Relaxed structures: SiC

One point defect at a time was put into SiC: C vacancy (site 1 of 2); C vacancy (site 2 of 2). The perfect cell has 32 atoms. Its lattice was held, and the atoms relaxed.

A neutral C vacancy (site 1 of 2) in SiC (P63mc), 32-atom cell, relaxed in PBE (VASP):
{"group": "P3m1", "cell": {"a": 6.188, "c": 10.129}, "sites": [["C", "1b", "1/3", "2/3", 0.2492], ["C", "1c", "2/3", "1/3", 0.0017], ["C", "1c", "2/3", "1/3", 0.5007], ["C", "3d", 0.1667, 0.3333, 0.5001], ["C", "3d", 0.1668, 0.3335, 0.9999], ["C", "3d", 0.3331, 0.1666, 0.25], ["C", "3d", 0.5018, 0.0037, 0.7518], ["Si", "1a", 0, 0, 0.9341], ["Si", "1b", "1/3", "2/3", 0.4373], ["Si", "1c", "2/3", "1/3", 0.1887], ["Si", "1c", "2/3", "1/3", 0.6876], ["Si", "3d", 0.1663, 0.3326, 0.1874], ["Si", "3d", 0.1721, 0.3441, 0.6868], ["Si", "3d", 0.3333, 0.1666, 0.4377], ["Si", "3d", 0.5001, 0.0002, 0.9393]]}

A neutral C vacancy (site 2 of 2) in SiC (P63mc), 32-atom cell, relaxed in PBE (VASP):
{"group": "P3m1", "cell": {"a": 6.188, "c": 10.129}, "sites": [["C", "1a", 0, 0, 0.0012], ["C", "1b", "1/3", "2/3", 0.7497], ["C", "1c", "2/3", "1/3", 0.2501], ["C", "3d", 0.1669, 0.3338, 0.2509], ["C", "3d", 0.3326, 0.1663, 0.7485], ["C", "3d", 0.5002, 0.0003, 0.0001], ["C", "3d", 0.5017, 0.0035, 0.5023], ["Si", "1a", 0, 0, 0.1889], ["Si", "1a", 0, 0, 0.6792], ["Si", "1b", "1/3", "2/3", 0.9382], ["Si", "1c", "2/3", "1/3", 0.4375], ["Si", "3d", 0.0005, 0.5002, 0.1878], ["Si", "3d", 0.1703, 0.3406, 0.4389], ["Si", "3d", 0.3324, 0.1662, 0.9371], ["Si", "3d", 0.5003, 0.0006, 0.6888]]}
